Computed properties of Sc3Mn2PtGe3 (Amm2)

The starting structure is a calculated one from the Open Quantum Materials Database.

VASP relaxed the cell in r2SCAN, with PBE PAW potentials (Sc_sv, Mn_pv, Ge_d, Pt), a 500 eV cutoff, Gaussian smearing of 0.1 eV. A copy was also relaxed with PBEsol (GPAW) and vdW-DF2 (VASP).

Computing times, on virtual CPUs of a shared AMD EPYC server
Method | k-points | One run
r2SCAN (VASP) | 8×6×6 | not given
r2SCAN (GPAW) | 8×6×6 | 9 min on 8 CPUs
PBEsol (GPAW) | 8×6×6 | 3.4 min on 8 CPUs
vdW-DF2 (VASP) | 8×6×6 | not given
r2SCAN+rVV10 (VASP) | 8×6×6 | not given
One run is the wall time to compute the 9-atom cell from scratch, at fixed geometry with those k-points, plus any analysis of its bands, orbitals and charges, which differs between methods.

r2SCAN tends to overstate a metal's moments. The formation energy's elemental references include antiferromagnetic fcc Mn. vdW-DF2 is the second nonlocal van der Waals functional, made for molecules. The density of states is a broadened average over interpolated bands, and can be 20% or more from the value at the Fermi level itself. The spins were started parallel.

{"space_group": "Amm2 (No. 38)", "abc_angstrom": [3.989, 11.746, 6.65], "angles": [90, 90, 90], "sites": [["Sc", "2a", 0, 0, 0.9961], ["Sc", "4d", 0, 0.2942, 0.1349], ["Mn", "4e", 0.5, 0.1214, 0.3059], ["Ge", "2a", 0, 0, 0.4156], ["Ge", "4e", 0.5, 0.3324, 0.4277], ["Pt", "2b", 0.5, 0, 0.6702]]}

Formation energy (eV/atom): r2SCAN gives −0.862, PBEsol gives −0.772, vdW-DF2 gives −0.583
Spin moment per atom (μB): r2SCAN gives 0.84, PBEsol gives 0.42, vdW-DF2 gives 0.53
Volume per atom (Å³): r2SCAN gives 17.31, PBEsol gives 15.96, vdW-DF2 gives 17.84
Density of states at E_F (states/eV per atom): r2SCAN gives 0.47, PBEsol gives 0.65, vdW-DF2 gives 0.82

It has no band gap in r2SCAN, and the states at the Fermi level are mainly Sc d and Mn d.